Orthorhombic Ag3NaS2 from first principles

Ag3NaS2 was modelled from Ag3CuS2 (Ibam; itself made from LiAg3O2 by substitution) by replacing Cu by Na.

Structure relaxed by PBEsol in the program VASP. Also run on that structure: mBJ (VASP).

Computing times, on virtual CPUs of a shared server
Method | k-points | One run
PBEsol (VASP) | 6×6×6 | 2.8 min on 6 CPUs
mBJ (VASP) | 6×6×6 | 4.4 min on 8 CPUs
One run is the wall time to compute the 12-atom cell from scratch, at fixed geometry with those k-points, plus any analysis of its bands, orbitals and charges, which differs between methods.

The cell's proportions changed by 39% as it relaxed. The formation energy's elemental references include the S8 molecule.

Property | Method and value
Band gap (eV) | PBEsol gives 1.52, mBJ gives 2.25
Formation energy (eV/atom) | PBEsol gives −0.302
Volume per atom (Å³) | PBEsol gives 22.58
Harmonic-mean electron mass (m_e) | PBEsol gives 0.634
Harmonic-mean hole mass (m_e) | PBEsol gives 0.42

In PBEsol the gap is direct; the valence edge is mainly Ag d and S p; the conduction edge is mainly Ag d and S s. The machine-learned potential PET-MAD-S 1.6+D3(BJ) has no result, as it relaxes the parent to another structure.

The crystal is orthorhombic (Ibam). Its primitive cell in fractional coordinates:
a, b, c = 7.739, 7.739, 7.739 Å; α, β, γ = 132.55°, 75.16°, 125.44°
S 0.8738 0.7199 0.5937
S 0.3738 0.7801 0.1538
S 0.1262 0.2801 0.4063
S 0.6262 0.2199 0.8462
Na 0.25 0.75 0.5
Na 0.75 0.25 0.5
Ag 0 0 0.5
Ag 0.5 0 0
Ag 0.5 0.5 0.5
Ag 0.5 0.5 0
Ag 0 0 0
Ag 0 0.5 0